Relaxed structures: Li2CoMn3O8

A uniaxial stress strained Li2CoMn3O8 along [11-20]. Positive strain is tensile. Indices refer to the conventional cell of the ordered crystal (R-3m). On the cubic axes of the simpler crystal in which Mn and Co aren't told apart, [11-20] is of the type <110>. The atoms and the rest of the lattice relaxed, so that the only stress is the imposed one.

Li2CoMn3O8 (R-3m), +1% uniaxial strain along [11-20], spin-polarized, relaxed in PBE:
{"group": "C2/m", "cell": {"a": 9.903, "b": 5.794, "c": 5.755, "beta": 125.18}, "sites": [["Co", "2d", 0, 0.5, 0.5], ["Li", "4i", 0.1237, 0, 0.373], ["Mn", "2b", 0, 0.5, 0], ["Mn", "4e", 0.25, 0.25, 0], ["O", "4i", 0.2381, 0.5, 0.7675], ["O", "4i", 0.2387, 0.5, 0.2132], ["O", "8j", 0.0134, 0.2785, 0.7648]]}

Li2CoMn3O8 (R-3m), +2% uniaxial strain along [11-20], spin-polarized, relaxed in PBE:
{"group": "C2/m", "cell": {"a": 9.869, "b": 5.852, "c": 5.749, "beta": 125.26}, "sites": [["Co", "2d", 0, 0.5, 0.5], ["Li", "4i", 0.1227, 0, 0.3718], ["Mn", "2b", 0, 0.5, 0], ["Mn", "4e", 0.25, 0.25, 0], ["O", "4i", 0.239, 0.5, 0.7694], ["O", "4i", 0.2398, 0.5, 0.2132], ["O", "8j", 0.0127, 0.28, 0.7642]]}

Li2CoMn3O8 (R-3m), +3% uniaxial strain along [11-20], spin-polarized, relaxed in PBE:
{"group": "C2/m", "cell": {"a": 9.838, "b": 5.909, "c": 5.745, "beta": 125.37}, "sites": [["Co", "2d", 0, 0.5, 0.5], ["Li", "4i", 0.1217, 0, 0.3708], ["Mn", "2b", 0, 0.5, 0], ["Mn", "4e", 0.25, 0.25, 0], ["O", "4i", 0.2399, 0.5, 0.7713], ["O", "4i", 0.2409, 0.5, 0.2133], ["O", "8j", 0.0121, 0.2813, 0.7634]]}

Li2CoMn3O8 (R-3m), +3% uniaxial strain along [11-20], other dimensions held, spin-polarized, relaxed in PBE:
{"group": "C2/m", "cell": {"a": 9.937, "b": 5.909, "c": 5.761, "beta": 125.09}, "sites": [["Co", "2d", 0, 0.5, 0.5], ["Li", "4i", 0.122, 0, 0.3708], ["Mn", "2b", 0, 0.5, 0], ["Mn", "4e", 0.25, 0.25, 0], ["O", "4i", 0.238, 0.5, 0.7695], ["O", "4i", 0.2388, 0.5, 0.2117], ["O", "8j", 0.0141, 0.2811, 0.7658]]}
